Relaxed structures: AlPO4

In AlPO4, one Al atom in 5 was replaced by B, Si or Sn. All runs used one cell of 30 atoms, in which the atoms and the lattice relaxed.

B substituting for Al in AlPO4 (I-4), 1 in 5, relaxed in PBEsol (VASP):
{"group": "I-4", "cell": {"a": 10.901, "c": 7.234}, "sites": [["Al", "8g", 0.1048, 0.2936, 0.4951], ["B", "2a", 0, 0, 0], ["O", "8g", 0.0024, 0.889, 0.1143], ["O", "8g", 0.0152, 0.7184, 0.3363], ["O", "8g", 0.0756, 0.5868, 0.8707], ["O", "8g", 0.1024, 0.1606, 0.6308], ["O", "8g", 0.1883, 0.747, 0.1137], ["P", "2d", 0, 0.5, 0.75], ["P", "8g", 0.0928, 0.8138, 0.2328]]}

Si substituting for Al in AlPO4 (I-4), 1 in 5, relaxed in PBEsol (VASP):
{"group": "I-4", "cell": {"a": 11.239, "c": 7.396}, "sites": [["Al", "8g", 0.1011, 0.2981, 0.5002], ["O", "8g", 0.0121, 0.8798, 0.1242], ["O", "8g", 0.0207, 0.718, 0.3536], ["O", "8g", 0.075, 0.5834, 0.8683], ["O", "8g", 0.1111, 0.1686, 0.6335], ["O", "8g", 0.1844, 0.7341, 0.1225], ["P", "2d", 0, 0.5, 0.75], ["P", "8g", 0.0994, 0.8029, 0.2455], ["Si", "2a", 0, 0, 0]]}

Sn substituting for Al in AlPO4 (I-4), 1 in 5, spin-polarized, relaxed in PBEsol (VASP):
{"group": "I-4", "cell": {"a": 11.409, "c": 7.473}, "sites": [["Al", "8g", 0.0952, 0.3044, 0.5079], ["O", "8g", 0.0088, 0.8464, 0.1527], ["O", "8g", 0.0426, 0.7102, 0.4075], ["O", "8g", 0.0671, 0.5888, 0.8657], ["O", "8g", 0.1219, 0.1822, 0.643], ["O", "8g", 0.1828, 0.7074, 0.1491], ["P", "2d", 0, 0.5, 0.75], ["P", "8g", 0.1047, 0.7856, 0.2659], ["Sn", "2a", 0, 0, 0]]}
